Crystal record: Ga4AlP4Sb (Cm)

This crystal was derived from Ga4AlAs4Sb (Cm; itself made from GaAs by substitution) by replacing As by P.

Method
We optimised the atoms and lattice with plane-wave PBEsol in our DFT code, keeping the symmetry. We then ran the hybrid HSE06 (our DFT code) and RPBE (VASP) on the result. For comparison we relaxed it with the machine-learned potential SevenNet-l3i5.

Computing times, on virtual CPUs of a shared Intel Xeon (Granite Rapids) server
Method | k-points | One run
PBEsol (our DFT code) | 6×5×6 | 3.6 min on 1 CPU
RPBE (VASP) | 6×5×6 | not given
r2SCAN+SOC (our DFT code) | 6×5×6 | 8.1 min on 2 CPUs
HSE06 (our DFT code) | 4×3×4 | 5.5 min on 2 CPUs
SevenNet-l3i5 | n/a | under 1 s on 1 CPU
One run is the wall time to compute the 10-atom cell from scratch, at fixed geometry with those k-points, plus any analysis of its bands, orbitals and charges, which differs between methods.

The HSE06 k-mesh misses a band edge, which was reached by a step of 0.18 eV along the PBEsol bands. The formation energy's elemental references include orthorhombic P.

Structure
The crystal is monoclinic (Cm). Its primitive cell in extended XYZ format, in Å:
10
Lattice="0 3.9444 0 -1.5103 0 5.3542 10.2475 -1.9722 0.0149" pbc="T T T"
Al 8.558 1.972 5.245
Ga 7.609 0 2.101
Ga 4.944 1.972 4.239
Ga 4.008 0 1.08
Ga 1.09 1.972 3.45
P 9.028 0 4.003
P 7.884 1.972 0.783
P 5.403 0 2.973
P 2.75 1.972 5.129
Sb 1.527 0 1.874

Al has 3 P at 2.36 to 2.38 and 1 Sb at 2.63 Å.

Properties
Band gap (eV): PBEsol gives 0.64, HSE06 gives 1.31, RPBE gives 0.79
Formation energy (eV/atom): PBEsol gives −0.342, SevenNet-l3i5 gives −0.372
Volume per atom (Å³): PBEsol gives 21.65, SevenNet-l3i5 gives 22.40
Bulk modulus (GPa): SevenNet-l3i5 gives 67
Harmonic-mean hole mass (m_e): PBEsol gives 0.29

In PBEsol the gap is nearly direct; the valence edge is mainly Sb p and Ga p.

Stability
At 0 K, SevenNet-l3i5 finds no imaginary vibration in a supercell of 80 atoms.